Computed properties of AgTaNbMo3 (Cmm2)

This crystal was built from TiTaNbMo3 (Cmm2; itself made from TiMo by substitution) by replacing Ti by Ag.

Method
VASP relaxed the cell in LDA, with PBE PAW potentials (Nb_sv, Mo_sv, Ag, Ta_pv), a 450 eV cutoff, Gaussian smearing of 0.1 eV. A copy was also relaxed with the machine-learned potential PET-OMat-S.

Computing times, on virtual CPUs of a shared server
Method | k-points | One run
LDA (VASP) | 15×15×3 | 3.7 min on 1 CPU
PET-OMat-S | n/a | under 1 s on 1 CPU
One run is the wall time to compute the 6-atom cell from scratch, at fixed geometry with those k-points, plus any analysis of its bands, orbitals and charges, which differs between methods.

The density of states is a broadened average over interpolated bands, and can be 20% or more from the value at the Fermi level itself.

Structure
The crystal is orthorhombic, Cmm2 (No. 35), with a = 3.189 Å, b = 4.375 Å, c = 13.687 Å. Its sites are Ag 2b (0, 1/2, 0.1668); Nb 2b (0, 1/2, 0.8329); Mo 2a (0, 0, 0.9978), 2a (0, 0, 0.3357), 2a (0, 0, 0.6664); Ta 2b (0, 1/2, 0.5004).

Stability
At 0 K, PET-OMat-S finds no imaginary vibration in a supercell of 24 atoms. In LDA it is unstable against its elements.

Properties
Method | Formation energy (eV/atom) | Volume per atom (Å³) | Bulk modulus (GPa) | Density of states at E_F (states/eV per atom)
LDA | 0.097 | 15.92 | n/a | 0.78
PET-OMat-S | 0.119 | 16.84 | 188 | n/a

It has no band gap in LDA, and the states at the Fermi level are mainly Mo d.